Relaxed structures: VO2

Shear strain was applied to VO2 between [010] and [100]. The strain is the decrease of the right angle between them, in hundredths of a radian. Only the atoms relaxed in the strained cells.

VO2 (C2/m), +2.25% shear strain between [010] and [100], spin-polarized, relaxed in PBE (VASP):
{"group": "P-1", "cell": {"a": 3.723, "b": 6.253, "c": 6.428, "alpha": 106.2, "beta": 90.38, "gamma": 106.03}, "sites": [["O", "2i", 0.1387, 0.2699, 0.7038], ["O", "2i", 0.2351, 0.4667, 0.3433], ["O", "2i", 0.3558, 0.7249, 0.9935], ["O", "2i", 0.4393, 0.8826, 0.6328], ["V", "2i", 0.2991, 0.6061, 0.7188], ["V", "2i", 0.3943, 0.7997, 0.2962]]}

VO2 (C2/m), +4.5% shear strain between [010] and [100], spin-polarized, relaxed in PBE (VASP):
{"group": "P-1", "cell": {"a": 3.723, "b": 6.214, "c": 6.428, "alpha": 106.19, "beta": 90.75, "gamma": 104.84}, "sites": [["O", "2i", 0.1426, 0.2703, 0.7039], ["O", "2i", 0.2368, 0.4666, 0.3431], ["O", "2i", 0.3492, 0.7253, 0.9935], ["O", "2i", 0.437, 0.8826, 0.6326], ["V", "2i", 0.2953, 0.6064, 0.7189], ["V", "2i", 0.3892, 0.7998, 0.2965]]}

VO2 (C2/m), +6.75% shear strain between [010] and [100], spin-polarized, relaxed in PBE (VASP):
{"group": "P-1", "cell": {"a": 3.725, "b": 6.175, "c": 6.428, "alpha": 106.19, "beta": 91.13, "gamma": 103.65}, "sites": [["O", "2i", 0.1466, 0.271, 0.7041], ["O", "2i", 0.2387, 0.4667, 0.3429], ["O", "2i", 0.3427, 0.7261, 0.9936], ["O", "2i", 0.4349, 0.8828, 0.6325], ["V", "2i", 0.2915, 0.6069, 0.719], ["V", "2i", 0.3841, 0.8001, 0.2965]]}
